Relaxed structures: Fe3P

A uniaxial stress strained Fe3P along [001]. Positive strain is tensile. The atoms and the rest of the lattice relaxed, so that the only stress is the imposed one.

Fe3P (I-4), -1% uniaxial strain along [001], spin-polarized, relaxed in PBEsol:
{"group": "I-4", "cell": {"a": 8.927, "c": 4.271}, "sites": [["Fe", "8g", 0.0306, 0.6372, 0.4889], ["Fe", "8g", 0.0778, 0.106, 0.2675], ["Fe", "8g", 0.1716, 0.2209, 0.743], ["P", "8g", 0.0441, 0.7099, 0.9928]]}

Fe3P (I-4), -0.5% uniaxial strain along [001], spin-polarized, relaxed in PBEsol:
{"group": "I-4", "cell": {"a": 8.911, "c": 4.292}, "sites": [["Fe", "8g", 0.0306, 0.6377, 0.4884], ["Fe", "8g", 0.0779, 0.1061, 0.2675], ["Fe", "8g", 0.1716, 0.2208, 0.7432], ["P", "8g", 0.0441, 0.7098, 0.9925]]}

Fe3P (I-4), +0.5% uniaxial strain along [001], spin-polarized, relaxed in PBEsol:
{"group": "I-4", "cell": {"a": 8.882, "c": 4.336}, "sites": [["Fe", "8g", 0.0306, 0.1385, 0.7374], ["Fe", "8g", 0.0781, 0.6062, 0.5177], ["Fe", "8g", 0.1714, 0.7206, 0.9938], ["P", "8g", 0.0441, 0.2094, 0.242]]}

Fe3P (I-4), +1% uniaxial strain along [001], spin-polarized, relaxed in PBEsol:
{"group": "I-4", "cell": {"a": 8.867, "c": 4.357}, "sites": [["Fe", "8g", 0.0306, 0.6389, 0.4868], ["Fe", "8g", 0.0782, 0.1062, 0.2678], ["Fe", "8g", 0.1713, 0.2204, 0.744], ["P", "8g", 0.0441, 0.7092, 0.9917]]}

Fe3P (I-4), +1% uniaxial strain along [001], other dimensions held, spin-polarized, relaxed in PBEsol:
{"group": "I-4", "cell": {"a": 8.897, "c": 4.357}, "sites": [["Fe", "8g", 0.0308, 0.1385, 0.2374], ["Fe", "8g", 0.0781, 0.6063, 0.0176], ["Fe", "8g", 0.1709, 0.7204, 0.4937], ["P", "8g", 0.0444, 0.2092, 0.742]]}
